Relaxed structures: Ta4C3Si

The amount of As in Ta4C3Si was varied, by putting it in place of one Si atom in cells of 48 and 32 atoms. In each cell the atoms and the lattice relaxed.

Ta4C3Si (P63/mmc), relaxed in r2SCAN:
{"group": "P6_3/mmc", "cell": {"a": 3.184, "c": 22.584}, "sites": [["C", "2a", 0, 0, 0], ["C", "4f", "1/3", "2/3", 0.6136], ["Si", "2c", "1/3", "2/3", 0.25], ["Ta", "4e", 0, 0, 0.1662], ["Ta", "4f", "1/3", "2/3", 0.0581]]}

Ta4C3Si (P63/mmc), relaxed in r2SCAN+D3(BJ):
{"group": "P6_3/mmc", "cell": {"a": 3.172, "c": 22.507}, "sites": [["C", "2a", 0, 0, 0], ["C", "4f", "1/3", "2/3", 0.6137], ["Si", "2c", "1/3", "2/3", 0.25], ["Ta", "4e", 0, 0, 0.1664], ["Ta", "4f", "1/3", "2/3", 0.0581]]}

As substituting for Si in Ta4C3Si (P63/mmc), 16.7% As, relaxed in r2SCAN:
{"group": "P-62m", "cell": {"a": 5.528, "c": 22.513}, "sites": [["As", "1b", 0, 0, 0.5], ["C", "2e", 0, 0, 0.1363], ["C", "4h", "1/3", "2/3", 0.1363], ["C", "6i", 0, 0.3329, 0.364], ["C", "6i", 0, 0.6666, 0.2502], ["Si", "2d", "1/3", "2/3", 0.5], ["Si", "3f", 0, 0.3332, 0], ["Ta", "2e", 0, 0, 0.3091], ["Ta", "4h", "1/3", "2/3", 0.3086], ["Ta", "6i", 0, 0.3332, 0.1916], ["Ta", "6i", 0, 0.6624, 0.4168], ["Ta", "6i", 0, 0.6667, 0.0834]]}

As substituting for Si in Ta4C3Si (P63/mmc), 16.7% As, relaxed in PBEsol:
{"group": "P-62m", "cell": {"a": 5.487, "c": 22.54}, "sites": [["As", "1a", 0, 0, 0], ["C", "2e", 0, 0, 0.363], ["C", "4h", "1/3", "2/3", 0.363], ["C", "6i", 0, 0.3334, 0.1362], ["C", "6i", 0, 0.6666, 0.2496], ["Si", "2c", "1/3", "2/3", 0], ["Si", "3g", 0, 0.3331, 0.5], ["Ta", "2e", 0, 0, 0.1914], ["Ta", "4h", "1/3", "2/3", 0.1916], ["Ta", "6i", 0, 0.3333, 0.3074], ["Ta", "6i", 0, 0.6641, 0.084], ["Ta", "6i", 0, 0.6667, 0.4152]]}

As substituting for Si in Ta4C3Si (P63/mmc), 16.7% As, relaxed in r2SCAN+D3(BJ):
{"group": "P-62m", "cell": {"a": 5.509, "c": 22.439}, "sites": [["As", "1b", 0, 0, 0.5], ["C", "2e", 0, 0, 0.1363], ["C", "4h", "1/3", "2/3", 0.1362], ["C", "6i", 0, 0.3329, 0.364], ["C", "6i", 0, 0.6666, 0.2502], ["Si", "2d", "1/3", "2/3", 0.5], ["Si", "3f", 0, 0.3333, 0], ["Ta", "2e", 0, 0, 0.309], ["Ta", "4h", "1/3", "2/3", 0.3085], ["Ta", "6i", 0, 0.3332, 0.1916], ["Ta", "6i", 0, 0.6625, 0.4169], ["Ta", "6i", 0, 0.6667, 0.0832]]}

As substituting for Si in Ta4C3Si (P63/mmc), 25% As, relaxed in r2SCAN:
{"group": "P-6m2", "cell": {"a": 3.191, "c": 45.109}, "sites": [["As", "1e", "2/3", "1/3", 0], ["C", "2g", 0, 0, 0.125], ["C", "2g", 0, 0, 0.375], ["C", "2h", "1/3", "2/3", 0.0684], ["C", "2h", "1/3", "2/3", 0.4318], ["C", "2i", "2/3", "1/3", 0.1819], ["C", "2i", "2/3", "1/3", 0.3182], ["Si", "1f", "2/3", "1/3", 0.5], ["Si", "2h", "1/3", "2/3", 0.2501], ["Ta", "2g", 0, 0, 0.0421], ["Ta", "2g", 0, 0, 0.2083], ["Ta", "2g", 0, 0, 0.2918], ["Ta", "2g", 0, 0, 0.4581], ["Ta", "2h", "1/3", "2/3", 0.1545], ["Ta", "2h", "1/3", "2/3", 0.3458], ["Ta", "2i", "2/3", "1/3", 0.0957], ["Ta", "2i", "2/3", "1/3", 0.4041]]}

As substituting for Si in Ta4C3Si (P63/mmc), 25% As, relaxed in PBEsol:
{"group": "P-6m2", "cell": {"a": 3.166, "c": 45.205}, "sites": [["As", "1e", "2/3", "1/3", 0], ["C", "2g", 0, 0, 0.1249], ["C", "2g", 0, 0, 0.375], ["C", "2h", "1/3", "2/3", 0.0684], ["C", "2h", "1/3", "2/3", 0.4316], ["C", "2i", "2/3", "1/3", 0.1816], ["C", "2i", "2/3", "1/3", 0.3184], ["Si", "1f", "2/3", "1/3", 0.5], ["Si", "2h", "1/3", "2/3", 0.25], ["Ta", "2g", 0, 0, 0.0424], ["Ta", "2g", 0, 0, 0.2076], ["Ta", "2g", 0, 0, 0.2924], ["Ta", "2g", 0, 0, 0.4576], ["Ta", "2h", "1/3", "2/3", 0.1541], ["Ta", "2h", "1/3", "2/3", 0.3461], ["Ta", "2i", "2/3", "1/3", 0.0959], ["Ta", "2i", "2/3", "1/3", 0.4038]]}

As substituting for Si in Ta4C3Si (P63/mmc), 25% As, relaxed in r2SCAN+D3(BJ):
{"group": "P-6m2", "cell": {"a": 3.18, "c": 44.952}, "sites": [["As", "1e", "2/3", "1/3", 0], ["C", "2g", 0, 0, 0.125], ["C", "2g", 0, 0, 0.375], ["C", "2h", "1/3", "2/3", 0.0684], ["C", "2h", "1/3", "2/3", 0.4318], ["C", "2i", "2/3", "1/3", 0.182], ["C", "2i", "2/3", "1/3", 0.3182], ["Si", "1f", "2/3", "1/3", 0.5], ["Si", "2h", "1/3", "2/3", 0.2501], ["Ta", "2g", 0, 0, 0.0421], ["Ta", "2g", 0, 0, 0.2084], ["Ta", "2g", 0, 0, 0.2917], ["Ta", "2g", 0, 0, 0.4582], ["Ta", "2h", "1/3", "2/3", 0.1545], ["Ta", "2h", "1/3", "2/3", 0.3458], ["Ta", "2i", "2/3", "1/3", 0.0958], ["Ta", "2i", "2/3", "1/3", 0.4041]]}
